Orthorhombic Ag2HgSnS2Se2 from first principles

Ag2HgSnS2Se2 was built from Ag2HgSnS2Se2 (Fmm2) by rearranging the S and Se atoms into a pattern of space group Amm2.

Method
Structure relaxed by r2SCAN in the program VASP. Also run on that structure: the hybrid HSE06 (VASP). Relaxed separately: PBEsol (VASP).

Computing times, on virtual CPUs of a shared Intel Xeon server
Method | k-points | One run
r2SCAN (VASP) | 4×4×3 | 4.2 min on 4 CPUs
PBEsol (VASP) | 4×4×3 | 6.2 min on 1 CPU
r2SCAN+D3(BJ) (VASP) | 4×4×3 | 13 min on 1 CPU
TM (VASP) | 4×4×3 | 15 min on 8 CPUs
B3PW91 (VASP) | 2×2×2 | 4.4 min on 8 CPUs
HSE06 (VASP) | 2×2×2 | 4.5 min on 8 CPUs
One run is the wall time to compute the 16-atom cell from scratch, at fixed geometry with those k-points, plus any analysis of its bands, orbitals and charges, which differs between methods.

Spin-orbit coupling is left out of the properties listed below, though the crystal holds Hg. The formation energy's elemental references include the S8 molecule. Optical values are for the mean permittivity over polarisations, from direct transitions, broadened by 0.1 eV or more, and lack excitons, local fields and phonons. They have a k-mesh of their own (6×6×4), which can leave them a few per cent off. For HSE06 they come from the transitions of r2SCAN, all moved by the difference between the direct gaps, which can jump by a few tenths of an eV where that gap changes its k-point or its bands. The onset of absorption is not the band gap. In tests on known crystals, it was typically 23% too low in PBEsol and 8% too low in r2SCAN, but 9% too high with the hybrid HSE06.

Structure
data_Ag2HgSnS2Se2
_symmetry_space_group_name_H-M 'Amm2'
_symmetry_Int_Tables_number 38
_cell_length_a 8.348
_cell_length_b 8.323
_cell_length_c 12.129
_cell_angle_alpha 90
_cell_angle_beta 90
_cell_angle_gamma 90
loop_
_atom_site_label
_atom_site_fract_x
_atom_site_fract_y
_atom_site_fract_z
S1 0.2594 0 0.1265
Se1 0.2368 0 0.6056
Se2 0.5 0.2455 0.3677
S2 0 0.2676 0.3605
Ag1 0.2375 0.273 0.4901
Sn1 0.5 0 0.2416
Sn2 0 0 0.7379
Hg1 0.5 0 0.7308
Hg2 0 0 0.2499

Properties
Property | r2SCAN | HSE06 | PBEsol
Band gap (eV) | 0.03 | 0.66 | 0.00
Formation energy (eV/atom) | −0.292 | n/a | −0.216
Volume per atom (Å³) | 26.33 | n/a | 25.57
Onset of strong absorption (10 per μm), in eV | 1.58 | 2.04 | n/a
Reflectance at 589 nm (%) | 26.2 | 26.5 | 27.0
Refractive index at 589 nm | 2.83 | 3.02 | 2.78

The r2SCAN gap is so narrow that the bands may be crossed or inverted. The hybrid B3PW91 in the program VASP disagrees on the band gap, giving 0.98 eV.

Stability
At 0 K, the machine-learned potential PET-OMat-S finds no imaginary vibration at the zone centre.